Relaxed structures: GaAl

Films of GaAl with (10-10) faces were cut to different thicknesses. Each has the bulk's composition, and bare surfaces. Indices refer to the conventional cell of the ordered crystal (R-3m). On the cubic axes of the simpler crystal in which Al and Ga aren't told apart, (10-10) is of the type {211}. The in-plane lattice was held at the bulk's, and all atoms relaxed.

GaAl (R-3m), relaxed in PBEsol (GPAW):
{"group": "R-3m", "cell": {"a": 2.866, "c": 14.316}, "sites": [["Al", "3b", 0, 0, 0.5], ["Ga", "3a", 0, 0, 0]]}

The (10-10) surface of GaAl (R-3m), 5.0 Å film, relaxed in PBEsol (GPAW):
12
Lattice="14.3214 0 0 0 2.8655 0 0 0 17.1572" pbc="T T F"
Al 6.62 1.433 7.17
Ga 4.314 0 7.34
Ga 9.213 1.433 7.267
Ga 13.793 1.433 7.259
Al 11.493 0 7.404
Al 2 1.433 7.689
Al 7.547 0 9.468
Ga 5.234 1.433 9.817
Al 12.376 1.433 9.753
Ga 0.335 0 9.89
Ga 10.076 0 9.898
Al 2.927 0 9.987

The (10-10) surface of GaAl (R-3m), 6.7 Å film, relaxed in PBEsol (GPAW):
16
Lattice="14.3214 0 0 0 2.8655 0 0 0 18.8201" pbc="T T F"
Al 2.206 1.433 6.568
Ga 9.411 1.433 6.582
Ga 4.739 0 7.237
Al 11.799 0 7.426
Al 7.114 1.433 8.137
Ga 14.198 1.433 8.092
Al 2.331 0 8.976
Ga 9.511 0 9.104
Ga 4.811 1.433 9.716
Al 11.99 1.433 9.844
Ga 0.123 0 10.729
Al 7.207 0 10.683
Al 2.522 1.433 11.394
Ga 9.582 1.433 11.583
Ga 4.911 0 12.238
Al 12.115 0 12.252

The (10-10) surface of GaAl (R-3m), 8.3 Å film, relaxed in PBEsol (GPAW):
20
Lattice="14.3214 0 0 0 2.8655 0 0 0 20.483" pbc="T T F"
Ga 9.377 1.433 6.609
Al 2.29 1.433 6.736
Ga 4.678 0 7.416
Al 11.67 0 7.481
Ga 14.097 1.433 7.899
Al 7.023 1.433 8.069
Al 2.34 0 9.075
Ga 9.427 0 9.055
Al 11.952 1.433 9.905
Ga 4.803 1.433 9.974
Ga 14.292 0 10.509
Al 7.143 0 10.578
Al 2.434 1.433 11.408
Ga 9.668 1.433 11.428
Al 12.073 0 12.414
Ga 4.998 0 12.584
Al 7.425 1.433 13.002
Ga 0.095 1.433 13.067
Al 2.483 0 13.747
Ga 9.718 0 13.874

The (10-10) surface of GaAl (R-3m), 10.0 Å film, relaxed in PBEsol (GPAW):
24
Lattice="14.3214 0 0 0 2.8655 0 0 0 22.1459" pbc="T T F"
Al 2.241 1.433 6.675
Ga 9.339 1.433 6.662
Ga 4.654 0 7.315
Al 11.621 0 7.433
Ga 14.06 1.433 7.868
Al 7.018 1.433 8.116
Al 2.28 0 9.091
Ga 9.413 0 9.148
Ga 4.699 1.433 9.802
Al 11.842 1.433 9.847
Ga 14.24 0 10.478
Al 7.104 0 10.629
Al 2.443 1.433 11.517
Ga 9.629 1.433 11.668
Ga 4.849 0 12.344
Al 12.027 0 12.299
Ga 0.135 1.433 12.998
Al 7.268 1.433 13.055
Al 2.53 0 14.03
Ga 9.809 0 14.278
Al 12.249 1.433 14.713
Ga 4.894 1.433 14.831
Ga 0.209 0 15.484
Al 7.307 0 15.471
